Relaxed structures: Sc2PCl2I

Biaxial strain was applied to a sheet of Sc2PCl2I in its plane. Positive strain is tensile. Only the atoms relaxed in the strained cells.

A sheet of Sc2PCl2I, -3% biaxial strain in its plane, relaxed in PBEsol (GPAW):
12
Lattice="0 3.5874 0 -6.9972 0 0 0 0 20.7604" pbc="T T F"
Cl -4.27 1.794 5.9
Cl -1.069 1.794 5.935
Sc -2.674 0 6.594
I -6.137 0 8.495
P -2.599 0 9.041
Sc -4.244 1.794 9.825
Sc -0.745 0 10.935
P -6.097 1.794 11.719
I -2.638 1.794 12.266
Sc -6.172 1.794 14.167
Cl -4.568 0 14.826
Cl -0.771 0 14.86

A sheet of Sc2PCl2I, -1.5% biaxial strain in its plane, relaxed in PBEsol (GPAW):
12
Lattice="0 3.6429 0 -7.1054 0 0 0 0 20.7604" pbc="T T F"
Cl -4.297 1.821 5.986
Cl -1.103 1.821 5.987
Sc -2.696 0 6.632
I -6.236 0 8.514
P -2.665 0 9.076
Sc -4.319 1.821 9.815
Sc -0.766 0 10.945
P -6.217 1.821 11.684
I -2.683 1.821 12.246
Sc -6.249 1.821 14.128
Cl -4.656 0 14.773
Cl -0.744 0 14.774

A sheet of Sc2PCl2I, +1.5% biaxial strain in its plane, relaxed in PBEsol (GPAW):
12
Lattice="0 3.7538 0 -7.3218 0 0 0 0 20.7604" pbc="T T F"
Cl -1.185 1.877 6.107
Cl -4.358 1.877 6.155
Sc -2.755 0 6.717
I -6.416 0 8.545
P -2.792 0 9.152
Sc -4.459 1.877 9.799
Sc -0.798 0 10.961
P -6.453 1.877 11.608
I -2.755 1.877 12.215
Sc -6.416 1.877 14.044
Cl -0.698 0 14.605
Cl -4.845 0 14.653

A sheet of Sc2PCl2I, +3% biaxial strain in its plane, relaxed in PBEsol (GPAW):
12
Lattice="0 3.8093 0 -7.43 0 0 0 0 20.7604" pbc="T T F"
Cl -1.23 1.905 6.166
Cl -4.394 1.905 6.259
Sc -2.786 0 6.767
I -6.503 0 8.558
P -2.85 0 9.195
Sc -4.526 1.905 9.785
Sc -0.811 0 10.976
P -6.565 1.905 11.565
I -2.788 1.905 12.202
Sc -6.501 1.905 13.994
Cl -0.679 0 14.502
Cl -4.945 0 14.595
